Ca2RuSnO6 (P4/mmm)

Ca2RuSnO6 was built from Sr2RuSnO6 (P4/mmm; itself made from SrRuO3 by substitution) by replacing Sr by Ca.

We optimised the atoms and lattice with plane-wave PBE, keeping the symmetry. For comparison we relaxed it with the machine-learned potential SevenNet-l3i5.

Computing times, on virtual CPUs of a shared Intel Xeon (Granite Rapids) server
Method | k-points | One run
PBE | 8×8×4 | 2.5 min on 1 CPU
SevenNet-l3i5 | n/a | 3 s on 1 CPU
One run is the wall time to compute the 10-atom cell from scratch, at fixed geometry with those k-points, plus any analysis of its bands, orbitals and charges, which differs between methods.

A machine-learned potential finds that this structure, once disturbed, distorts and gains at least 170 meV per atom. The density of states is a broadened average over interpolated bands, and can be 20% or more from the value at the Fermi level itself. PBE often misses the gap of magnetic compounds like this one. Bulk Ca2RuSnO6 was computed with parallel spins. At its relaxed geometry under PBE, the lower of two antiparallel starts ends within 15 meV per magnetic atom, so the true order is left open.

Property | PBE | SevenNet-l3i5
Formation energy (eV/atom) | −1.831 | −1.831
Spin moment per atom (μB) | 0.19 | n/a
Volume per atom (Å³) | 12.73 | 12.83
Density of states at E_F (states/eV per atom) | 0.29 | n/a

It has no band gap in PBE.

At 0 K, SevenNet-l3i5 finds it unstable, with imaginary vibration at the zone centre (down to 149i cm⁻¹).

The crystal is tetragonal (P4/mmm). Its primitive cell in extended XYZ format, in Å:
10
Lattice="3.9663 0 0 0 3.9663 0 0 0 8.0908" pbc="T T T"
O 1.983 0 0
O 0 0 1.986
O 0 1.983 0
O 1.983 0 4.045
O 0 0 6.104
O 0 1.983 4.045
Ca 1.983 1.983 1.936
Ca 1.983 1.983 6.155
Ru 0 0 0
Sn 0 0 4.045